Orthorhombic BiAuO3 from first principles

The starting structure is that of Au2O3 (Fdd2), with half of the Au replaced by Bi in one ordered arrangement.

Quantum ESPRESSO relaxed the cell in PBEsol, with PseudoDojo 0.4.1 norm-conserving PBEsol pseudopotentials, cutoffs of 80 Ry for the orbitals and 320 Ry for the density, and Gaussian smearing of 0.02 eV. A copy was also relaxed with the machine-learned potential SevenNet-l3i5.

Computing times, on virtual CPUs of a shared server
Method | k-points | One run
PBEsol (Quantum ESPRESSO) | 7×7×7 | 7.4 min on 8 CPUs
SevenNet-l3i5 | n/a | under 1 s on 1 CPU
One run is the wall time to compute the 10-atom cell from scratch, at fixed geometry with those k-points, plus any analysis of its bands, orbitals and charges, which differs between methods.

Spin-orbit coupling is left out of the properties listed below, though the crystal holds Bi.

The crystal is orthorhombic (Ama2). Its primitive cell in extended XYZ format, in Å:
10
Lattice="1.9449 -6.6009 -0.3525 1.9449 6.6009 -0.3525 -2.887 0 6.2383" pbc="T T T"
O -0.171 -0.975 5.696
O 1.272 0.975 2.577
O -0.655 -0.975 3.026
O -0.31 3.3 2.914
O 0.788 0.975 -0.093
O 1.133 -3.3 -0.205
Au -1.081 -2.248 4.482
Au 0.362 2.248 1.363
Bi 1.073 -1.009 1.234
Bi -0.371 1.009 4.354

Band gap (eV): PBEsol gives 0.84
Formation energy (eV/atom): PBEsol gives −0.739, SevenNet-l3i5 gives −0.687
Volume per atom (Å³): PBEsol gives 14.67, SevenNet-l3i5 gives 15.48
Bulk modulus (GPa): SevenNet-l3i5 gives 60
Harmonic-mean electron mass (m_e): PBEsol gives 1.115
Harmonic-mean hole mass (m_e): PBEsol gives 0.91

In PBEsol the gap is indirect; the valence edge is mainly O p and Au d; the conduction edge is mainly O p and Au d. In GPAW, PBEsol gives a formation energy of −0.671 eV/atom.

At 0 K, SevenNet-l3i5 finds no imaginary vibration in a supercell of 80 atoms.